Orthorhombic Sn2BiSbS5 from first principles

This crystal was built from Sn2BiSbSe5 (Cmc21) by replacing Se by S.

VASP relaxed the cell in r2SCAN, with PBE PAW potentials (S, Sn_d, Sb, Bi_d), a 450 eV cutoff, Gaussian smearing of 0.02 eV. That geometry also served for the hybrid HSE06 (VASP).

Computing times, on virtual CPUs of a shared Intel Xeon server
Method | k-points | One run
r2SCAN (VASP) | 5×5×2 | not given
r2SCAN (GPAW) | 5×5×2 | 59 min on 8 CPUs
SCAN (VASP) | 5×5×2 | not given
MGGAC (VASP) | 5×5×2 | not given
r2SCAN0 (VASP) | 3×3×1 | not given
HSE06 (VASP) | 3×3×1 | not given
One run is the wall time to compute the 18-atom cell from scratch, at fixed geometry with those k-points, plus any analysis of its bands, orbitals and charges, which differs between methods.

A machine-learned potential finds that this structure, once disturbed, distorts and gains at least 41 meV per atom. Spin-orbit coupling is left out of the properties listed below, though the crystal holds Bi and Sb. The formation energy's elemental references include the S8 molecule.

The crystal is orthorhombic (Cmc21). Its primitive cell in POSCAR format:
Sn2BiSbS5
1.0
-3.9491 0 0
-1.9745 9.0661 0
0 0 -13.5006
S Sn Sb Bi
10 4 2 2
Direct
0.9683 0.0633 0.326
0.0317 0.9367 0.826
0.8914 0.2173 0.5938
0.1086 0.7827 0.0938
0.8268 0.3464 0.9297
0.1732 0.6536 0.4297
0.7649 0.4703 0.196
0.2351 0.5297 0.696
0.5915 0.8171 0.6316
0.4085 0.1829 0.1316
0.6283 0.7434 0.8296
0.3717 0.2566 0.3296
0.619 0.762 0.2245
0.381 0.238 0.7245
0.7237 0.5525 0.5587
0.2763 0.4475 0.0587
0.9607 0.0785 0.0081
0.0393 0.9215 0.5081

At 0 K, the machine-learned potential PET-OMat-S finds it unstable, with imaginary vibration at the zone centre (down to 25i cm⁻¹).

Property | Method and value
Band gap (eV) | r2SCAN gives 0.29, HSE06 gives 0.60
Formation energy (eV/atom) | r2SCAN gives −0.304
Volume per atom (Å³) | r2SCAN gives 26.85

r2SCAN0 typically makes a semiconductor's gap 0.7 eV too wide. The hybrid r2SCAN0 in the program VASP disagrees on the band gap, giving 1.28 eV. PBEsol in the program VASP disagrees on the volume per atom, giving 24.87 Å³.